Relaxed structures: RbAu3Si

Films of RbAu3Si with (11-20) faces were cut to different thicknesses. Each has the bulk's composition, and bare surfaces. Indices refer to the conventional cell of the ordered crystal (R3m). The in-plane lattice was held at the bulk's, and all atoms relaxed.

The (11-20) surface of RbAu3Si (R3m), 6.8 Å film, relaxed in PBEsol:
10
Lattice="6.9111 0.0075 0 -0.1325 4.8399 0 0 0 19.2485" pbc="T T F"
Au 5.842 2.581 6.129
Rb 3.596 0.122 7.47
Si 6.766 1.808 8.139
Au 0.111 4.315 8.075
Au 1.715 2.55 9.498
Au 5.171 2.553 9.75
Si 3.31 1.804 11.11
Au 3.567 4.319 11.174
Rb 0.141 0.118 11.778
Au 2.387 2.577 13.119

The (11-20) surface of RbAu3Si (R3m), 6.8 Å film, relaxed in r2SCAN:
10
Lattice="7.0375 -0.0614 0 -0.1833 4.8925 0 0 0 19.2485" pbc="T T F"
Au 5.952 2.525 6.117
Rb 3.677 0.049 7.46
Au 0.08 4.404 8.113
Si 6.835 1.787 8.155
Au 1.703 2.551 9.478
Au 5.222 2.52 9.771
Si 3.316 1.818 11.093
Au 3.599 4.373 11.136
Rb 0.158 0.08 11.789
Au 2.433 2.555 13.132

The (11-20) surface of RbAu3Si (R3m), 10.2 Å film, relaxed in PBEsol:
15
Lattice="6.9111 0.0075 0 -0.1325 4.8399 0 0 0 22.6391" pbc="T T F"
Au 0.664 2.663 6.09
Rb 3.117 0.129 7.382
Au 6.349 4.461 7.981
Si -0.036 1.963 8.207
Au 4.868 2.552 9.426
Au 1.795 2.365 9.694
Si 3.63 1.68 11.32
Au 3.205 4.195 11.32
Rb 6.699 4.817 11.32
Au 1.795 2.365 12.945
Au 4.868 2.552 13.213
Si -0.036 1.963 14.432
Au 6.349 4.461 14.658
Rb 3.117 0.129 15.257
Au 0.664 2.663 16.549

The (11-20) surface of RbAu3Si (R3m), 10.2 Å film, relaxed in r2SCAN:
15
Lattice="7.0375 -0.0614 0 -0.1833 4.8925 0 0 0 22.6391" pbc="T T F"
Au 0.676 2.652 6.072
Rb 3.178 0.096 7.424
Au 6.433 4.448 7.96
Si -0.046 1.983 8.194
Au 4.964 2.507 9.418
Au 1.768 2.373 9.718
Si 3.671 1.719 11.32
Au 3.175 4.266 11.32
Rb 6.731 4.796 11.32
Au 1.768 2.373 12.921
Au 4.964 2.507 13.221
Si -0.046 1.983 14.445
Au 6.433 4.448 14.679
Rb 3.178 0.096 15.215
Au 0.676 2.652 16.567

The (11-20) surface of RbAu3Si (R3m), 13.6 Å film, relaxed in PBEsol:
20
Lattice="6.9111 0.0075 0 -0.1325 4.8399 0 0 0 26.0296" pbc="T T F"
Au 0.469 2.546 6.137
Rb 3.196 0.155 7.339
Au 6.502 4.435 8.085
Si 0.001 1.926 8.338
Au 4.851 2.602 9.447
Au 1.91 2.491 9.656
Rb 0.033 0.076 11.317
Au 3.4 4.242 11.295
Si 3.593 1.739 11.426
Au 1.737 2.527 12.926
Au 5.193 2.531 13.104
Si 0.138 1.735 14.603
Rb 3.489 0.079 14.712
Au -0.055 4.239 14.734
Au 5.366 2.495 16.374
Au 1.396 2.599 16.583
Si 3.456 1.93 17.691
Au 3.047 4.431 17.945
Rb 6.652 0.158 18.69
Au 3.924 2.549 19.893

The (11-20) surface of RbAu3Si (R3m), 13.6 Å film, relaxed in r2SCAN:
20
Lattice="7.0375 -0.0614 0 -0.1833 4.8925 0 0 0 26.0296" pbc="T T F"
Au 0.773 2.64 6.098
Rb 3.258 0.119 7.399
Au 6.526 4.448 7.949
Si 0.028 1.975 8.214
Au 5.008 2.546 9.392
Au 1.809 2.374 9.766
Au 3.176 4.406 11.18
Rb 6.703 4.79 11.336
Si 3.785 1.867 11.384
Au 1.726 2.388 12.77
Au 5.245 2.358 13.259
Si 0.266 1.898 14.646
Rb 3.184 4.82 14.694
Au 6.695 4.375 14.849
Au 5.328 2.343 16.264
Au 1.49 2.577 16.638
Si 3.546 1.945 17.816
Au 3.007 4.479 18.08
Rb 6.777 0.089 18.63
Au 4.291 2.609 19.932

The (11-20) surface of RbAu3Si (R3m), 17.0 Å film, relaxed in PBEsol:
25
Lattice="6.9111 0.0075 0 -0.1325 4.8399 0 0 0 29.4202" pbc="T T F"
Au 0.168 2.242 6.191
Rb 3.319 0.228 7.396
Au 6.641 4.473 7.861
Si -0.01 1.954 8.479
Au 4.859 2.683 9.5
Au 1.979 2.536 9.652
Rb 0.044 0.074 11.248
Au 3.382 4.349 11.273
Si 3.615 1.848 11.538
Au 1.689 2.551 12.908
Au 5.361 2.503 13.082
Rb 3.587 0.078 14.71
Si 0.214 1.691 14.71
Au 0.07 4.194 14.71
Au 5.361 2.503 16.339
Au 1.689 2.551 16.512
Si 3.615 1.848 17.883
Au 3.382 4.349 18.147
Rb 0.044 0.074 18.172
Au 1.979 2.536 19.768
Au 4.859 2.683 19.921
Si -0.01 1.954 20.941
Au 6.641 4.473 21.559
Rb 3.319 0.228 22.024
Au 0.168 2.242 23.229
